Relaxed structures: Ti5Pd

In Ti5Pd, a fraction x of the Pd atoms was replaced by Pt. Every composition used one cell of 12 atoms with 2 of these sites, and the atoms and the lattice relaxed.

Ti5Pd (P2/m), relaxed in PBEsol:
{"group": "P2/m", "cell": {"a": 4.378, "b": 3.208, "c": 7.158, "beta": 107.76}, "sites": [["Pd", "1e", 0.5, 0.5, 0], ["Ti", "1a", 0, 0, 0], ["Ti", "2m", 0.3418, 0, 0.6822], ["Ti", "2n", 0.1755, 0.5, 0.3527]]}

Ti10PdPt (C2/m), relaxed in HSE06:
{"group": "C2/m", "cell": {"a": 8.836, "b": 6.482, "c": 7.281, "beta": 109.52}, "sites": [["Pd", "2b", 0, 0.5, 0], ["Pt", "2a", 0, 0, 0], ["Ti", "4e", 0.25, 0.25, 0], ["Ti", "4i", 0.1455, 0.5, 0.6445], ["Ti", "4i", 0.1463, 0, 0.6467], ["Ti", "8j", 0.0903, 0.2461, 0.3231]]}

Ti5Pt (P2/m), relaxed in PBEsol:
{"group": "P2/m", "cell": {"a": 4.312, "b": 3.273, "c": 7.104, "beta": 107.65}, "sites": [["Pt", "1e", 0.5, 0.5, 0], ["Ti", "1a", 0, 0, 0], ["Ti", "2m", 0.3417, 0, 0.6832], ["Ti", "2n", 0.1764, 0.5, 0.353]]}

Ti5Pt (P2/m), relaxed in r2SCAN:
{"group": "P2/m", "cell": {"a": 4.36, "b": 3.28, "c": 7.214, "beta": 107.52}, "sites": [["Pt", "1e", 0.5, 0.5, 0], ["Ti", "1a", 0, 0, 0], ["Ti", "2m", 0.3433, 0, 0.6854], ["Ti", "2n", 0.1768, 0.5, 0.3552]]}
